Relaxed structures from a DFT study of O on As's site in GaAs (F-43m); O relaxed off the site

They can include metastable forms, forms that only their symmetry keeps from distorting, and reference structures, such as a clean host or a free molecule. Many lattices were held, and may come from another functional.

A supercell with the defect (31 As, 32 Ga and 1 O atoms, charge -1), relaxed in r2SCAN:
64
Lattice="0 11.3437 0 -11.3437 0 0 0 0 11.3437" pbc="T T T"
Ga -5.708 0.003 0.021
Ga -2.768 2.77 0.031
Ga -5.642 5.637 0.02
Ga -0.001 5.704 -0.001
Ga -11.147 11.115 0.197
Ga -8.6 2.895 0.261
As -4.261 1.419 1.44
As -1.357 4.237 1.421
As -9.918 7.109 1.426
As -4.287 7.093 1.449
As -1.478 9.823 1.43
As -7.223 10.036 1.418
As -7.037 4.278 1.502
O -9.64 2.088 1.704
Ga -9.35 0.104 1.994
Ga -11.083 2.895 2.744
Ga -2.809 0.002 2.822
Ga -5.728 8.607 2.831
Ga -5.702 2.772 2.943
Ga -2.826 5.648 2.853
Ga -8.481 5.722 2.863
Ga -0.026 8.483 2.89
As -7.222 1.289 4.122
As -1.302 1.449 4.149
As -9.926 10.036 4.121
As -4.239 4.238 4.277
As -9.842 4.278 4.307
As -1.421 7.047 4.296
As -7.069 7.141 4.275
As -4.254 9.968 4.264
Ga -11.323 0.003 5.636
Ga -5.71 0.086 5.635
Ga -8.401 2.772 5.642
Ga -8.513 8.607 5.616
Ga -2.774 2.822 5.655
Ga -11.324 5.636 5.702
Ga -5.658 5.677 5.686
Ga -2.847 8.516 5.666
As -9.904 1.419 7.083
As -4.218 1.415 7.126
As -7.067 4.238 7.106
As -1.379 4.205 7.135
As -9.895 7.093 7.057
As -4.241 7.088 7.104
As -1.415 9.941 7.069
As -7.08 9.968 7.091
Ga -8.522 0.002 8.535
Ga -8.491 5.648 8.518
Ga -2.833 5.634 8.511
Ga -5.678 8.516 8.497
Ga -0.015 8.474 8.451
Ga -2.771 0.001 8.573
Ga -11.313 2.77 8.577
Ga -5.689 2.822 8.57
As -7.048 7.047 9.923
As -1.436 7.088 9.908
As -9.915 9.823 9.866
As -4.275 9.941 9.93
As -7.195 1.449 10.042
As -9.923 4.237 9.987
As -4.209 4.205 9.965
As -1.264 1.306 10.08
Ga -8.454 8.483 11.318
Ga -2.893 8.474 11.33

A supercell with the defect (107 As, 108 Ga and 1 O atoms, charge -1), relaxed in r2SCAN:
216
Lattice="0 17.0155 0 -17.0155 0 0 0 0 17.0155" pbc="T T T"
Ga -11.396 -0.001 0.019
Ga -5.669 0 0.003
Ga -8.526 2.821 0.018
Ga -2.763 2.787 0.009
Ga -5.65 5.643 0.008
Ga -11.336 5.682 0.012
Ga -14.177 8.518 0.003
Ga -8.499 8.493 0.003
Ga -2.844 8.512 0
Ga -11.33 11.341 -0.001
Ga 0.001 11.348 0
Ga -8.527 14.196 0.001
Ga -16.805 16.803 0.21
Ga -14.28 2.905 0.262
As -9.963 1.428 1.432
As -4.239 1.412 1.417
As -7.091 4.245 1.421
As -1.35 4.235 1.412
As -15.589 7.104 1.427
As -9.919 7.095 1.43
As -4.237 7.072 1.423
As -12.76 9.936 1.42
As -7.109 9.926 1.426
As -1.423 9.926 1.416
As -4.285 12.733 1.42
As -15.609 12.777 1.407
As -9.974 12.813 1.423
As -1.48 15.498 1.409
As -7.097 15.606 1.419
As -12.917 15.705 1.406
As -12.713 4.301 1.486
O -15.308 2.107 1.707
Ga -15.004 0.127 2.008
Ga -16.752 2.905 2.735
Ga -8.53 0.011 2.827
Ga -5.666 2.827 2.832
Ga -2.797 5.649 2.838
Ga -8.51 5.661 2.844
Ga -17.012 8.518 2.838
Ga -11.333 8.529 2.84
Ga -5.674 8.498 2.836
Ga -2.849 11.331 2.836
Ga -14.194 11.362 2.821
Ga -8.529 11.384 2.829
Ga -5.668 14.195 2.831
Ga -11.437 14.276 2.812
Ga -2.796 17.011 2.812
Ga -11.394 2.792 2.929
Ga -14.147 5.721 2.867
Ga -0.036 14.162 2.871
As -12.94 1.313 4.078
As -1.29 1.45 4.123
As -15.604 15.711 4.1
As -4.24 4.248 4.242
As -12.781 12.79 4.233
As -9.967 15.632 4.246
As -4.236 15.613 4.246
As -7.094 1.419 4.251
As -9.924 4.25 4.265
As -15.53 4.301 4.301
As -12.735 7.127 4.281
As -7.089 7.083 4.258
As -1.409 7.093 4.258
As -15.596 9.936 4.257
As -4.265 9.917 4.258
As -9.922 9.951 4.256
As -1.439 12.729 4.27
As -7.097 12.785 4.251
Ga -16.996 0.003 5.617
Ga -11.435 0.093 5.579
Ga -14.088 2.794 5.623
Ga -2.76 2.827 5.592
Ga -14.201 14.276 5.578
Ga -5.664 0.007 5.661
Ga -8.507 2.838 5.681
Ga -17.004 5.682 5.679
Ga -11.331 5.672 5.685
Ga -5.66 5.665 5.673
Ga -14.175 8.529 5.682
Ga -8.507 8.516 5.67
Ga -2.836 8.506 5.675
Ga 0 11.343 5.684
Ga -11.355 11.376 5.66
Ga -5.681 11.354 5.666
Ga -8.535 14.21 5.651
Ga -2.835 14.184 5.67
As -4.214 1.431 7.048
As -15.591 12.813 7.043
As -12.769 15.633 7.049
As -15.586 1.43 7.054
As -9.949 1.417 7.068
As -12.751 4.25 7.093
As -1.405 4.245 7.077
As -7.078 4.251 7.097
As -15.586 7.095 7.097
As -9.918 7.098 7.099
As -4.247 7.083 7.096
As -7.09 9.932 7.09
As -1.416 9.917 7.1
As -12.759 9.952 7.093
As -9.932 12.782 7.083
As -4.26 12.768 7.087
As -7.098 15.612 7.078
As -1.409 15.618 7.064
Ga -14.188 0.012 8.484
Ga -8.518 0.014 8.497
Ga -2.827 0.006 8.491
Ga -16.998 2.823 8.491
Ga -11.334 2.839 8.509
Ga -5.647 2.83 8.5
Ga -14.172 5.661 8.506
Ga -8.502 5.671 8.515
Ga -2.828 5.652 8.506
Ga -17.013 8.496 8.515
Ga -11.346 8.516 8.509
Ga -5.671 8.507 8.506
Ga -2.839 11.347 8.503
Ga -14.186 11.384 8.487
Ga -8.516 11.354 8.499
Ga -17.014 14.197 8.487
Ga -11.364 14.21 8.48
Ga -5.684 14.189 8.497
As -12.766 1.419 9.922
As -7.082 1.419 9.936
As -1.411 1.418 9.922
As -15.596 4.245 9.927
As -4.24 4.239 9.939
As -9.919 4.25 9.94
As -12.757 7.082 9.927
As -7.084 7.088 9.932
As -1.41 7.065 9.935
As -15.589 9.926 9.908
As -9.925 9.932 9.925
As -4.253 9.922 9.925
As -12.764 12.785 9.919
As -7.095 12.766 9.92
As -1.418 12.772 9.91
As -15.597 15.607 9.919
As -9.938 15.611 9.918
As -4.258 15.607 9.911
Ga -17.012 0 11.346
Ga -5.669 5.659 11.347
Ga -14.179 8.496 11.342
Ga -8.509 8.507 11.345
Ga -2.837 8.491 11.338
Ga -5.677 11.342 11.338
Ga -0.003 11.334 11.314
Ga -11.349 11.354 11.334
Ga -14.184 14.195 11.347
Ga -8.518 14.189 11.331
Ga -2.846 14.185 11.33
Ga -11.355 0.007 11.352
Ga -5.652 0.004 11.363
Ga -14.185 2.826 11.351
Ga -8.517 2.829 11.371
Ga -2.819 2.822 11.366
Ga -17.009 5.645 11.366
Ga -11.343 5.664 11.356
As -12.756 9.916 12.75
As -1.421 9.92 12.743
As -15.596 12.733 12.731
As -15.6 1.412 12.779
As -9.97 1.429 12.804
As -4.207 1.396 12.81
As -12.774 4.248 12.777
As -7.077 4.238 12.777
As -1.397 4.221 12.804
As -15.593 7.072 12.78
As -9.919 7.082 12.769
As -4.251 7.074 12.766
As -7.091 9.922 12.763
As -9.928 12.767 12.755
As -4.262 12.763 12.753
As -12.77 15.612 12.781
As -7.104 15.607 12.757
As -1.422 15.59 12.754
Ga -0.021 14.129 14.132
Ga -8.524 0.006 14.188
Ga -5.65 2.821 14.198
Ga -14.179 5.649 14.219
Ga -8.509 5.652 14.189
Ga -2.829 5.656 14.187
Ga -11.34 8.505 14.18
Ga -5.677 8.491 14.179
Ga 0 8.512 14.171
Ga -14.178 11.329 14.164
Ga -8.512 11.346 14.176
Ga -2.849 11.327 14.166
Ga -11.345 14.183 14.179
Ga -5.684 14.186 14.169
Ga -14.205 17.009 14.221
Ga -17.009 2.787 14.252
Ga -11.425 2.826 14.257
Ga -2.754 17.006 14.26
As -15.607 15.495 15.538
As -7.095 1.417 15.606
As -9.939 4.245 15.612
As -4.212 4.219 15.62
As -12.758 7.093 15.607
As -7.079 7.063 15.606
As -1.427 7.107 15.589
As -15.6 9.926 15.593
As -9.914 9.915 15.6
As -4.272 9.92 15.594
As -12.743 12.726 15.575
As -1.434 12.735 15.581
As -7.105 12.771 15.597
As -9.951 15.616 15.606
As -4.261 15.59 15.593
As -12.893 1.445 15.728
As -15.605 4.235 15.666
As -1.262 1.309 15.755
Ga -0.006 5.708 17.01
Ga -5.7 11.333 17.012
Ga -2.883 14.129 16.994
Ga -14.143 14.156 16.976

A supercell with the defect (31 As, 32 Ga and 1 O atoms, charge -1), relaxed in HSE06 with r2SCAN's correction to the forces for the k-mesh:
64
Lattice="0 11.3332 0 -11.3332 0 0 0 0 11.3332" pbc="T T T"
Ga -5.714 0.013 0.009
Ga -2.776 2.776 0.019
Ga -5.65 5.64 0.009
Ga -11.153 11.105 0.181
Ga -8.604 2.898 0.251
As -4.268 1.428 1.427
As -1.366 4.241 1.409
As -9.92 7.112 1.413
As -4.296 7.096 1.437
As -1.49 9.822 1.418
As -7.228 10.037 1.405
As -7.042 4.282 1.49
O -9.644 2.087 1.69
Ga -9.358 0.1 1.977
Ga -11.084 2.898 2.732
Ga -2.819 0.011 2.808
Ga -8.484 5.726 2.85
Ga -2.836 5.652 2.838
Ga -5.735 8.609 2.819
Ga -5.708 2.779 2.931
Ga -0.038 8.484 2.875
As -7.223 1.295 4.11
As -1.312 1.458 4.134
As -9.929 10.036 4.105
As -4.261 9.968 4.249
As -4.244 4.244 4.262
As -9.842 4.283 4.291
As -1.431 7.049 4.28
As -7.073 7.144 4.26
Ga -11.325 0.012 5.621
Ga -5.713 0.096 5.621
Ga -8.403 2.779 5.626
Ga -2.783 2.828 5.64
Ga -2.856 8.516 5.65
Ga -8.516 8.609 5.599
Ga -11.325 5.639 5.685
Ga -5.664 5.68 5.67
As -9.896 7.096 7.036
As -9.906 1.428 7.064
As -4.224 1.424 7.109
As -7.071 4.244 7.089
As -1.388 4.211 7.117
As -4.248 7.091 7.086
As -1.425 9.94 7.051
As -7.084 9.968 7.072
Ga -0.026 8.472 8.431
Ga -8.525 0.011 8.516
Ga -2.842 5.638 8.492
Ga -8.496 5.652 8.499
Ga -5.685 8.516 8.479
Ga -2.78 0.01 8.554
Ga -11.314 2.775 8.558
Ga -5.694 2.828 8.551
As -9.915 9.822 9.842
As -4.217 4.211 9.945
As -7.054 7.05 9.903
As -1.446 7.09 9.888
As -4.283 9.94 9.909
As -7.199 1.459 10.021
As -9.924 4.241 9.967
As -1.275 1.312 10.058
Ga -0.013 5.707 11.321
Ga -8.459 8.485 11.297
Ga -2.903 8.473 11.308

A supercell with the defect (31 As, 32 Ga and 1 O atoms, charge -1), relaxed in PBEsol with r2SCAN's correction to the forces for the k-mesh:
64
Lattice="0 11.3667 0 -11.3667 0 0 0 0 11.3667" pbc="T T T"
Ga -5.733 0.007 0.013
Ga -2.785 2.779 0.016
Ga -5.659 5.655 0.005
Ga -8.633 2.915 0.242
Ga -11.158 11.168 0.207
As -4.285 1.431 1.431
As -1.379 4.258 1.408
As -9.949 7.138 1.419
As -4.304 7.117 1.441
As -1.481 9.863 1.424
As -7.244 10.059 1.426
As -7.061 4.298 1.491
O -9.685 2.105 1.687
Ga -9.334 0.128 2.029
Ga -11.129 2.92 2.736
Ga -2.823 0.016 2.818
Ga -2.849 5.664 2.847
Ga -5.741 8.629 2.826
Ga -5.739 2.776 2.935
Ga -8.51 5.744 2.856
Ga -0.031 8.515 2.892
As -7.288 1.269 4.08
As -1.313 1.469 4.145
As -9.938 10.067 4.124
As -4.267 4.246 4.27
As -9.874 4.299 4.306
As -1.436 7.068 4.292
As -7.091 7.165 4.273
As -4.269 9.999 4.261
Ga -11.356 0.012 5.635
Ga -5.747 0.087 5.618
Ga -8.437 2.774 5.629
Ga -8.54 8.628 5.625
Ga -2.795 2.831 5.654
Ga -11.362 5.657 5.708
Ga -5.684 5.692 5.685
Ga -2.863 8.54 5.668
As -9.938 1.432 7.085
As -4.249 1.422 7.12
As -7.096 4.243 7.098
As -1.397 4.219 7.138
As -9.925 7.117 7.064
As -4.261 7.11 7.105
As -7.105 9.999 7.095
As -1.427 9.973 7.071
Ga -8.551 0.013 8.544
Ga -8.521 5.661 8.518
Ga -2.852 5.653 8.517
Ga -5.7 8.541 8.504
Ga -0.025 8.506 8.462
Ga -2.789 0.01 8.578
Ga -11.354 2.782 8.585
Ga -5.717 2.829 8.575
As -7.072 7.065 9.927
As -1.45 7.115 9.916
As -9.941 9.859 9.887
As -4.295 9.972 9.938
As -4.228 4.216 9.97
As -9.958 4.258 9.99
As -1.271 1.308 10.096
As -7.224 1.463 10.056
Ga -8.475 8.508 11.334
Ga -2.905 8.505 11.343
Ga -0.013 5.729 11.355
